Relaxed structures: CuCd2InSe4

In CuCd2InSe4, every Cu atom was replaced by Ag or Au. Each began in the structure of CuCd2InSe4, and the atoms and the lattice relaxed within its symmetry.

CuCd2InSe4 (Cm), relaxed in HISS (our DFT code):
{"group": "Cm", "cell": {"a": 15.603, "b": 4.215, "c": 7.293, "beta": 117.73}, "sites": [["Cd", "2a", 0.2473, 0.5, 0.4181], ["Cd", "2a", 0.2497, 0, 0.8944], ["Cu", "2a", 0.0005, 0, 0.0078], ["In", "2a", 0.0021, 0.5, 0.4789], ["Se", "2a", 0.0558, 0, 0.725], ["Se", "2a", 0.058, 0.5, 0.2005], ["Se", "2a", 0.3144, 0, 0.3029], ["Se", "2a", 0.3229, 0.5, 0.8166]]}

AgCd2InSe4 (Cm), relaxed in r2SCAN+D3(BJ)-ATM (our DFT code):
{"group": "Cm", "cell": {"a": 15.754, "b": 4.295, "c": 7.448, "beta": 116.87}, "sites": [["Ag", "2a", 0.0029, 0, 0.9951], ["Cd", "2a", 0.2435, 0, 0.5716], ["Cd", "2a", 0.2567, 0.5, 0.1045], ["In", "2a", 0.4964, 0, 0.5268], ["Se", "2a", 0.1836, 0.5, 0.6982], ["Se", "2a", 0.1883, 0, 0.1871], ["Se", "2a", 0.4301, 0, 0.7817], ["Se", "2a", 0.4477, 0.5, 0.291]]}

AuCd2InSe4 (Cm), relaxed in BEEF-vdW (VASP):
{"group": "Cm", "cell": {"a": 16.217, "b": 4.376, "c": 7.707, "beta": 117.78}, "sites": [["Au", "2a", 0.0149, 0, 0.9516], ["Cd", "2a", 0.236, 0, 0.5798], ["Cd", "2a", 0.2603, 0.5, 0.1186], ["In", "2a", 0.4917, 0, 0.5254], ["Se", "2a", 0.1803, 0.5, 0.7096], ["Se", "2a", 0.1891, 0, 0.1984], ["Se", "2a", 0.4269, 0, 0.7807], ["Se", "2a", 0.4501, 0.5, 0.2919]]}

AuCd2InSe4 (Cm), relaxed in r2SCAN+D3(BJ)-ATM (our DFT code):
{"group": "Cm", "cell": {"a": 15.75, "b": 4.282, "c": 7.453, "beta": 117.37}, "sites": [["Au", "2a", 0.4856, 0.5, 0.0478], ["Cd", "2a", 0.2382, 0, 0.8834], ["Cd", "2a", 0.2651, 0.5, 0.422], ["In", "2a", 0.0088, 0.5, 0.4728], ["Se", "2a", 0.0483, 0, 0.7083], ["Se", "2a", 0.0746, 0.5, 0.2142], ["Se", "2a", 0.3102, 0.5, 0.8043], ["Se", "2a", 0.3199, 0, 0.2914]]}

AuCd2InSe4 (Cm), relaxed in HSE06 (our DFT code):
{"group": "Cm", "cell": {"a": 15.859, "b": 4.312, "c": 7.559, "beta": 118.0}, "sites": [["Au", "2a", 0.0141, 0, 0.9504], ["Cd", "2a", 0.2365, 0, 0.5793], ["Cd", "2a", 0.2588, 0.5, 0.1165], ["In", "2a", 0.4918, 0, 0.5269], ["Se", "2a", 0.1809, 0.5, 0.7081], ["Se", "2a", 0.1898, 0, 0.198], ["Se", "2a", 0.4274, 0, 0.7812], ["Se", "2a", 0.4499, 0.5, 0.2954]]}

AuCd2InSe4 (Cm), relaxed in HISS (our DFT code):
{"group": "Cm", "cell": {"a": 15.751, "b": 4.286, "c": 7.497, "beta": 117.69}, "sites": [["Au", "2a", 0.4861, 0.5, 0.0447], ["Cd", "2a", 0.2419, 0, 0.8859], ["Cd", "2a", 0.2624, 0.5, 0.4199], ["In", "2a", 0.0078, 0.5, 0.4742], ["Se", "2a", 0.0507, 0, 0.7047], ["Se", "2a", 0.0724, 0.5, 0.2198], ["Se", "2a", 0.3098, 0.5, 0.8015], ["Se", "2a", 0.3196, 0, 0.2934]]}
